Computed properties of Ta2Ti3WRu6 (Immm)

Ta2Ti3WRu6 was modelled from Ta5WMo6 (Immm) by replacing Mo by Ru, then replacing 60% of the Ta by Ti in an ordered pattern.

Method
We optimised the atoms and lattice with plane-wave r2SCAN in our DFT code, keeping the symmetry. For comparison we relaxed it with the hybrid HSE06 (our DFT code) and PBEsol (our DFT code).

Computing times, on virtual CPUs of a shared AMD EPYC server
Method | k-points | One run
r2SCAN (our DFT code) | 8×8×8 | 2.4 min on 1 CPU
r2SCAN (VASP) | 8×8×8 | not given
PBEsol (our DFT code) | 8×8×8 | 89 s on 1 CPU
r2SCAN-L (VASP) | 8×8×8 | not given
r2SCAN+rVV10+SOC (our DFT code) | 8×8×8 | 2.7 min on 6 CPUs
HSE06 (our DFT code) | 8×8×8 | 82 s on 16 CPUs
HISS (our DFT code) | 8×8×8 | 70 s on 16 CPUs
One run is the wall time to compute the 12-atom cell from scratch, at fixed geometry with those k-points, plus any analysis of its bands, orbitals and charges, which differs between methods.

HSE06 tends to make a metal's bands too wide and its moments too large, so a GGA is often nearer to measurement. The density of states is a broadened average over interpolated bands, and can be 20% or more from the value at the Fermi level itself.

Properties
Formation energy (eV/atom): r2SCAN gives −0.503, HSE06 gives −0.630, PBEsol gives −0.435
Volume per atom (Å³): r2SCAN gives 14.97, HSE06 gives 14.84, PBEsol gives 14.72
Density of states within 0.4 eV of E_F (states/eV per atom): r2SCAN gives 0.64, HSE06 gives 0.35, PBEsol gives 0.71

It has no band gap in r2SCAN, and the states at the Fermi level are mainly Ru d and Ti d. It has none in HSE06 or HISS either.

Stability
At 0 K, the machine-learned potential PET-OMat-S finds it unstable, with imaginary vibration in a supercell of 48 atoms (down to 50i cm⁻¹). Its r2SCAN energy of mixing from Ta5WRu6 and Ti5WRu6 in the Immm structure is +41 meV/atom.

Structure
The crystal is orthorhombic (Immm). Its primitive cell in extended XYZ format, in Å:
12
Lattice="-4.3066 0 0 0 6.4478 0 2.1533 -3.2239 -6.4676" pbc="T T T"
Ru -2.153 4.984 0
Ru -2.153 1.464 0
Ru -2.153 -1.673 -4.314
Ru 0 4.897 -2.154
Ru -2.153 1.673 -4.314
Ru 0 1.551 -2.154
Ti 0 0 0
Ti -2.153 3.224 -1.901
Ti 0 0 -4.567
Ta 0 3.224 -4.216
Ta -2.153 0 -2.252
W 0 3.224 0